Crystal record: Y3SbTe2 (Immm)

The starting structure is a calculated one from the Alexandria database (agm003429167).

How was it computed?
Structure relaxed by r2SCAN in a DFT program. Relaxed separately: the hybrid HSE06, PBEsol and the machine-learned potential MACE-MPA-0.

Computing times, on virtual CPUs of a shared Intel Xeon server
Method | k-points | One run
r2SCAN | 8×8×8 | 3.1 min on 2 CPUs
PBEsol | 8×8×8 | 2.8 min on 1 CPU
r2SCAN+D3(BJ) | 8×8×8 | 2.1 min on 1 CPU
HSEsol | 7×7×7 | 96 s on 8 CPUs
HSE06 | 7×7×7 | 93 s on 8 CPUs
MACE-MPA-0 | n/a | under 1 s on 1 CPU
One run is the wall time to compute the 6-atom cell from scratch, at fixed geometry with those k-points, plus any analysis of its bands, orbitals and charges, which differs between methods.

HSE06 tends to make a metal's bands too wide and its moments too large, so a GGA is often nearer to measurement. The density of states is a broadened average over interpolated bands, and can be 20% or more from the value at the Fermi level itself.

Where are the atoms?
The crystal is orthorhombic, Immm (No. 71), with a = 4.373 Å, b = 6.168 Å, c = 13.147 Å. Its sites are Y 2a (0, 0, 0), 4i (0, 0, 0.3411); Sb 2d (0, 1/2, 0); Te 4j (1/2, 0, 0.1691).

What is known of its stability?
At 0 K, r2SCAN finds no imaginary vibration at the zone centre.

What does the calculation predict?
Property | r2SCAN | HSE06 | PBEsol | MACE-MPA-0
Formation energy (eV/atom) | −1.541 | −1.528 | −1.359 | −1.319
Volume per atom (Å³) | 29.55 | 29.17 | 28.31 | 29.68
Bulk modulus (GPa) | n/a | n/a | 67 | 57
Density of states at E_F (states/eV per atom) | 0.47 | 0.40 | 0.47 | n/a
Shear modulus (GPa) | n/a | n/a | 33 | 27
Debye temperature from elasticity (K) | n/a | n/a | 250 | 227
Highest phonon at Γ (cm⁻¹) | 183 | 187 | 186 | 160

It has no band gap in r2SCAN, and the states at the Fermi level are mainly Y d. It has none in HSEsol or HSE06 either.